Relaxed structures: Ca2AgCu4As3

In Ca2AgCu4As3, a fraction x of the Ag atoms was replaced by Au. Every composition used one cell of 20 atoms with 2 of these sites, and the atoms and the lattice relaxed.

Ca2AgCu4As3 (P-4m2), relaxed in r2SCAN (VASP):
{"group": "P-4m2", "cell": {"a": 4.125, "c": 10.396}, "sites": [["Ag", "1c", 0.5, 0.5, 0.5], ["As", "1d", 0, 0, 0.5], ["As", "2g", 0, 0.5, 0.1346], ["Ca", "2g", 0, 0.5, 0.7617], ["Cu", "1a", 0, 0, 0], ["Cu", "1b", 0.5, 0.5, 0], ["Cu", "2g", 0, 0.5, 0.359]]}

Ca2AgCu4As3 (P-4m2), relaxed in PBEsol (GPAW):
{"group": "P-4m2", "cell": {"a": 4.073, "c": 10.439}, "sites": [["Ag", "1c", 0.5, 0.5, 0.5], ["As", "1d", 0, 0, 0.5], ["As", "2g", 0, 0.5, 0.134], ["Ca", "2g", 0, 0.5, 0.7609], ["Cu", "1a", 0, 0, 0], ["Cu", "1b", 0.5, 0.5, 0], ["Cu", "2g", 0, 0.5, 0.3568]]}

Ca4AgAuCu8As6 (I-42m), relaxed in PBEsol (GPAW):
{"group": "I-42m", "cell": {"a": 5.747, "c": 20.981}, "sites": [["Ag", "2b", 0, 0, 0.5], ["As", "4c", 0, 0.5, 0], ["As", "8i", 0.2491, 0.2491, 0.3168], ["Au", "2a", 0, 0, 0], ["Ca", "8i", 0.2487, 0.2487, 0.13], ["Cu", "4d", 0, 0.5, 0.25], ["Cu", "4e", 0, 0, 0.2497], ["Cu", "8i", 0.2491, 0.2491, 0.4274]]}

Ca2AuCu4As3 (P-4m2), relaxed in r2SCAN (VASP):
{"group": "P-4m2", "cell": {"a": 4.105, "c": 10.478}, "sites": [["As", "1d", 0, 0, 0.5], ["As", "2g", 0, 0.5, 0.1339], ["Au", "1c", 0.5, 0.5, 0.5], ["Ca", "2g", 0, 0.5, 0.7599], ["Cu", "1a", 0, 0, 0], ["Cu", "1b", 0.5, 0.5, 0], ["Cu", "2g", 0, 0.5, 0.3559]]}

Ca2AuCu4As3 (P-4m2), relaxed in PBEsol (GPAW):
{"group": "P-4m2", "cell": {"a": 4.056, "c": 10.53}, "sites": [["As", "1d", 0, 0, 0.5], ["As", "2g", 0, 0.5, 0.133], ["Au", "1c", 0.5, 0.5, 0.5], ["Ca", "2g", 0, 0.5, 0.7595], ["Cu", "1a", 0, 0, 0], ["Cu", "1b", 0.5, 0.5, 0], ["Cu", "2g", 0, 0.5, 0.3531]]}
